Relaxed structures: Nb3AsS6

In Nb3AsS6, a fraction x of the As atoms was replaced by P. Every composition used one cell of 20 atoms with 2 of these sites, and the atoms and the lattice relaxed.

Nb3AsS6 (P21/m), relaxed in r2SCAN (VASP):
{"group": "P2_1/m", "cell": {"a": 10.385, "b": 3.44, "c": 11.048, "beta": 109.08}, "sites": [["As", "2e", 0.3426, 0.25, 0.0525], ["Nb", "2e", 0.0499, 0.75, 0.11], ["Nb", "2e", 0.1223, 0.25, 0.5301], ["Nb", "2e", 0.4964, 0.75, 0.6609], ["S", "2e", 0.0523, 0.75, 0.3587], ["S", "2e", 0.1267, 0.75, 0.921], ["S", "2e", 0.2447, 0.25, 0.2057], ["S", "2e", 0.2609, 0.75, 0.6846], ["S", "2e", 0.3731, 0.25, 0.5011], ["S", "2e", 0.4992, 0.25, 0.8429]]}

Nb3AsS6 (P21/m), relaxed in PBEsol (VASP):
{"group": "P2_1/m", "cell": {"a": 10.239, "b": 3.337, "c": 10.893, "beta": 108.04}, "sites": [["As", "2e", 0.3414, 0.25, 0.0423], ["Nb", "2e", 0.054, 0.75, 0.1157], ["Nb", "2e", 0.1247, 0.25, 0.5304], ["Nb", "2e", 0.496, 0.75, 0.6645], ["S", "2e", 0.0512, 0.75, 0.3554], ["S", "2e", 0.1297, 0.75, 0.9232], ["S", "2e", 0.2474, 0.25, 0.2069], ["S", "2e", 0.2589, 0.75, 0.6895], ["S", "2e", 0.3724, 0.25, 0.5002], ["S", "2e", 0.4943, 0.25, 0.844]]}

Nb6AsPS12 (Pm), unstable to distortion according to a learned potential, relaxed in PBEsol (VASP):
{"group": "Pm", "cell": {"a": 10.185, "b": 3.332, "c": 10.895, "beta": 108.31}, "sites": [["As", "1a", 0.3426, 0, 0.0433], ["Nb", "1a", 0.1261, 0, 0.533], ["Nb", "1a", 0.5035, 0, 0.3347], ["Nb", "1a", 0.9448, 0, 0.8852], ["Nb", "1b", 0.0489, 0.5, 0.1151], ["Nb", "1b", 0.4955, 0.5, 0.6646], ["Nb", "1b", 0.8754, 0.5, 0.4711], ["P", "1b", 0.6571, 0.5, 0.9407], ["S", "1a", 0.2454, 0, 0.206], ["S", "1a", 0.372, 0, 0.5003], ["S", "1a", 0.5075, 0, 0.851], ["S", "1a", 0.7415, 0, 0.3108], ["S", "1a", 0.8626, 0, 0.0741], ["S", "1a", 0.949, 0, 0.6466], ["S", "1b", 0.0514, 0.5, 0.3572], ["S", "1b", 0.1286, 0.5, 0.9253], ["S", "1b", 0.2619, 0.5, 0.6949], ["S", "1b", 0.5079, 0.5, 0.1544], ["S", "1b", 0.6271, 0.5, 0.4996], ["S", "1b", 0.7509, 0.5, 0.7921]]}

Nb3PS6 (P21/m), unstable to distortion according to a learned potential, relaxed in PBEsol (VASP):
{"group": "P2_1/m", "cell": {"a": 10.131, "b": 3.318, "c": 10.906, "beta": 108.44}, "sites": [["Nb", "2e", 0.0506, 0.75, 0.1146], ["Nb", "2e", 0.1261, 0.25, 0.5315], ["Nb", "2e", 0.4954, 0.75, 0.6653], ["P", "2e", 0.3434, 0.25, 0.0592], ["S", "2e", 0.0513, 0.75, 0.3552], ["S", "2e", 0.1363, 0.75, 0.9282], ["S", "2e", 0.2476, 0.25, 0.207], ["S", "2e", 0.261, 0.75, 0.6944], ["S", "2e", 0.3725, 0.25, 0.5003], ["S", "2e", 0.4946, 0.75, 0.1473]]}
